Crystal record: Ag5FeSi2O8 (C2)

The starting structure is that of Li5AlSi2O8 (C2), with Al replaced by Fe, and Li replaced by Ag.

VASP relaxed the atoms and the lattice in PBE+U, with PBE PAW potentials (O, Si, Fe_pv, Ag), a 520 eV cutoff, Gaussian smearing of 0.05 eV, U = 5.3 eV on Fe d and 4×4×3 k-points along the computed cell's own vectors. r2SCAN was run once at that geometry, with no U, from the same starting spins. The spins are collinear and spin–orbit coupling is left out, so no moment has an orbital part. An atom's moment is the part within a sphere round it, so the atoms' moments needn't add up to the cell's. In a test, such moments on V to Ni lay typically 0.2 to 0.4 μB from measured ordered moments.

Computing times, on virtual CPUs of a shared server
Method | k-points | Work | Runs | Total CPU time
PBE+U (VASP) | 4×4×3 | 1 cell of 16 atoms, relaxed | 5 | 48 min
r2SCAN (VASP) | 4×4×3 | 1 cell of 16 atoms, fixed geometry | 1 | 25 min
A total includes any relaxation, mostly from another method's geometry, and further runs for band edges, spin states, other properties or references, whose cells and meshes can differ.

A machine-learned potential finds that the relaxed structure, once disturbed, distorts and gains about 29 meV per atom or more. In a metal, r2SCAN tends to overstate moments. The PBE+U formation energy is against the pure elements, each relaxed by the same method but with no U on Fe. It includes the fitted corrections of Wang et al. (2021) that the Materials Project uses: −0.687 eV for each O and −2.256 eV for each Fe. In a test on known compounds, such values lay typically 0.05 eV per atom from measured enthalpies, and over 0.18 in one case of ten. It doesn't show whether the crystal is stable against other compounds.

Net spin moment of the 16-atom cell: PBE+U gives 5.01 μB, r2SCAN gives 4.99 μB
Formation energy: PBE+U gives −1.542 eV/atom
Volume: PBE+U gives 14.29 Å³ per atom

In PBE+U the state given has parallel spins, and no gap or one of under 0.1 eV. Its spins started with sizes of 5 μB on Fe. The crystal was relaxed from a start with parallel spins. No other order was tried, so the true one is left open. The relaxation kept the symmetry of the atoms and their starting spins. Any distortions of under 0.02 Å were then averaged out.

The crystal is monoclinic, C2 (No. 5), with a = 7.674 Å, b = 8.436 Å, c = 7.072 Å, β = 92.8°. These and the sites are of the conventional cell, and the computed one has 16 atoms.

Element | Site | Position | Spin moment in PBE+U (μB) | Spin moment in r2SCAN (μB)
O | 4c | 0.4021, 0.3218, 0.3040 | 0.13 | 0.17
O | 4c | 0.0240, 0.1278, 0.7353 | 0.01 | 0.02
O | 4c | 0.1891, 0.5053, 0.0759 | 0.01 | 0.01
O | 4c | 0.3144, 0.0458, 0.5527 | 0.11 | 0.14
Si | 4c | 0.1853, 0.0027, 0.7312 | 0.01 | 0.01
Fe | 2b | 0, 0.6916, 1/2 | 4.24 | 4.04
Ag | 2a | 0, 0.7279, 0 | 0.02 | 0.02
Ag | 2b | 0, 0.3118, 1/2 | 0.01 | 0.01
Ag | 2a | 0, 0.2886, 0 | 0.01 | 0.01
Ag | 4c | 0.2357, 0.9867, 0.2213 | 0.01 | 0.01